Relaxed structures: SrBiCuS2Se

In SrBiCuS2Se, a fraction x of the Se atoms was replaced by Te. Every composition used one cell of 12 atoms with 2 of these sites, and the atoms and the lattice relaxed.

Sr2Bi2Cu2S4TeSe (Amm2), unstable to distortion according to a learned potential, relaxed in PBEsol (GPAW):
{"group": "Amm2", "cell": {"a": 10.895, "b": 4.036, "c": 13.367}, "sites": [["Bi", "4c", 0.2436, 0, 0.0011], ["Cu", "2a", 0, 0, 0.4748], ["Cu", "2b", 0.5, 0, 0.5327], ["S", "4c", 0.1694, 0, 0.3675], ["S", "4c", 0.3242, 0, 0.6343], ["Se", "2a", 0, 0, 0.0905], ["Sr", "2a", 0, 0, 0.7677], ["Sr", "2b", 0.5, 0, 0.2193], ["Te", "2b", 0.5, 0, 0.909]]}

SrBiCuS2Te (Cmcm), relaxed in PBEsol (GPAW):
{"group": "Cmcm", "cell": {"a": 4.067, "b": 13.682, "c": 11.121}, "sites": [["Bi", "4a", 0, 0, 0], ["Cu", "4c", 0, 0.4742, 0.25], ["S", "8f", 0, 0.3723, 0.0809], ["Sr", "4c", 0, 0.2141, 0.75], ["Te", "4c", 0, 0.0968, 0.25]]}
